Relaxed structures: Mo2Nb2CN3

In Mo2Nb2CN3 at 10 GPa, every Mo atom was replaced by Zr or Ru. Each began in the structure of Mo2Nb2CN3, and the atoms and the lattice relaxed at 10 GPa within its symmetry.

Zr2Nb2CN3 (I4/mmm), at 10 GPa, relaxed in r2SCAN (VASP):
{"group": "I4/mmm", "cell": {"a": 4.483, "c": 8.946}, "sites": [["C", "2a", 0, 0, 0], ["N", "2b", 0, 0, 0.5], ["N", "4d", 0, 0.5, 0.25], ["Nb", "4e", 0, 0, 0.2379], ["Zr", "4c", 0, 0.5, 0]]}

Zr2Nb2CN3 (I4/mmm), at 10 GPa, relaxed in PBEsol (Quantum ESPRESSO):
{"group": "I4/mmm", "cell": {"a": 4.446, "c": 8.87}, "sites": [["C", "2a", 0, 0, 0], ["N", "2b", 0, 0, 0.5], ["N", "4d", 0, 0.5, 0.25], ["Nb", "4e", 0, 0, 0.2416], ["Zr", "4c", 0, 0.5, 0]]}

Ru2Nb2CN3 (I4/mmm), at 10 GPa, relaxed in r2SCAN (VASP):
{"group": "I4/mmm", "cell": {"a": 4.319, "c": 8.667}, "sites": [["C", "2a", 0, 0, 0], ["N", "2b", 0, 0, 0.5], ["N", "4d", 0, 0.5, 0.25], ["Nb", "4e", 0, 0, 0.2441], ["Ru", "4c", 0, 0.5, 0]]}

Ru2Nb2CN3 (I4/mmm), at 10 GPa, relaxed in PBEsol (Quantum ESPRESSO):
{"group": "I4/mmm", "cell": {"a": 4.275, "c": 8.636}, "sites": [["C", "2a", 0, 0, 0], ["N", "2b", 0, 0, 0.5], ["N", "4d", 0, 0.5, 0.25], ["Nb", "4e", 0, 0, 0.2461], ["Ru", "4c", 0, 0.5, 0]]}
